EuNi3 (R-3m)

EuNi3 was modelled from BaNi3 (R-3m) by replacing Ba by Eu.

Method
The geometry is from PBEsol (our DFT code, 420 eV cutoff) under symmetry constraints. Single-point runs followed with AM05+U+SOC (VASP; U = 6 eV on Eu f). Values from the hybrid HSE06 (our DFT code) follow a separate relaxation.

Computing times, on virtual CPUs of a shared AMD EPYC server
Method | k-points | One run
PBEsol (our DFT code) | 10×10×10 | 52 s on 1 CPU
AM05+U+SOC (VASP) | 10×10×10 | not given
r2SCAN (our DFT code) | 10×10×10 | 56 s on 1 CPU
HSE06 (our DFT code) | 8×8×8 | 42 s on 8 CPUs
One run is the wall time to compute the 4-atom cell from scratch, at fixed geometry with those k-points, plus any analysis of its bands, orbitals and charges, which differs between methods.

PBEsol: Without U the 4f levels lie too near the Fermi level. HSE06: An open 4f shell can settle in one of several states, which need not be the lowest. AM05+U+SOC: An open 4f shell can settle in one of several states; the spins' axis needn't be the easy one; the orbital moments and any gap depend on which of an open shell's states the run finds, which needn't be the lowest. HSE06 tends to make a metal's bands too wide and its moments too large, so a GGA is often nearer to measurement. The density of states is a broadened average over interpolated bands, and can be 20% or more from the value at the Fermi level itself. Bulk EuNi3 was computed with parallel spins. At its relaxed geometry under PBEsol, the lower of two antiparallel starts ends about 20 meV per magnetic atom higher, and no other order was tried.

Properties
Formation energy (eV/atom): PBEsol gives −0.129
Spin moment per atom (μB): PBEsol gives 1.57, HSE06 gives 2.08, AM05+U+SOC gives 1.66
Volume per atom (Å³): PBEsol gives 16.35
Bulk modulus (GPa): PBEsol gives 88
Density of states at E_F (states/eV per atom): PBEsol gives 3.09, HSE06 gives 0.55, AM05+U+SOC gives 1.17
Shear modulus (GPa): PBEsol gives 42

It has no band gap in PBEsol, and the states at the Fermi level are mainly Eu f and Ni d. It has none in HSE06 either. OFR2 in the program VASP has no result, as it failed a test of convergence.

Stability
At 0 K, PBEsol finds no imaginary vibration at the zone centre.

Structure
Trigonal, R-3m (No. 166, hexagonal axes), with a = 4.003 Å, c = 14.141 Å
Ni 3b (0, 0, 1/2), 6c (0, 0, 0.1909)
Eu 3a (0, 0, 0)